Relaxed structures: MgMn6Sn6

Biaxial strain was applied to MgMn6Sn6 in the (0001) plane. Positive strain is tensile. Indices refer to the conventional cell of the ordered crystal (P6/mmm). The atoms and the rest of the lattice relaxed, so that the only stress is the imposed one.

MgMn6Sn6 (P6/mmm), -1% biaxial strain in the (0001) plane, spin-polarized, relaxed in PBEsol (VASP):
{"group": "P6/mmm", "cell": {"a": 5.309, "c": 8.837}, "sites": [["Mg", "1a", 0, 0, 0], ["Mn", "6i", 0, 0.5, 0.2488], ["Sn", "2c", "1/3", "2/3", 0], ["Sn", "2d", "1/3", "2/3", 0.5], ["Sn", "2e", 0, 0, 0.3219]]}

MgMn6Sn6 (P6/mmm), +1% biaxial strain in the (0001) plane, spin-polarized, relaxed in PBEsol (VASP):
{"group": "P6/mmm", "cell": {"a": 5.416, "c": 8.749}, "sites": [["Mg", "1a", 0, 0, 0], ["Mn", "6i", 0, 0.5, 0.2491], ["Sn", "2c", "1/3", "2/3", 0], ["Sn", "2d", "1/3", "2/3", 0.5], ["Sn", "2e", 0, 0, 0.3239]]}

MgMn6Sn6 (P6/mmm), +2% biaxial strain in the (0001) plane, spin-polarized, relaxed in PBEsol (VASP):
{"group": "P6/mmm", "cell": {"a": 5.47, "c": 8.707}, "sites": [["Mg", "1a", 0, 0, 0], ["Mn", "6i", 0, 0.5, 0.2492], ["Sn", "2c", "1/3", "2/3", 0], ["Sn", "2d", "1/3", "2/3", 0.5], ["Sn", "2e", 0, 0, 0.3249]]}

MgMn6Sn6 (P6/mmm), +2% biaxial strain in the (0001) plane, other dimensions held, spin-polarized, relaxed in PBEsol (VASP):
{"group": "P6/mmm", "cell": {"a": 5.47, "c": 8.793}, "sites": [["Mg", "1a", 0, 0, 0], ["Mn", "6i", 0, 0.5, 0.2493], ["Sn", "2c", "1/3", "2/3", 0], ["Sn", "2d", "1/3", "2/3", 0.5], ["Sn", "2e", 0, 0, 0.3241]]}
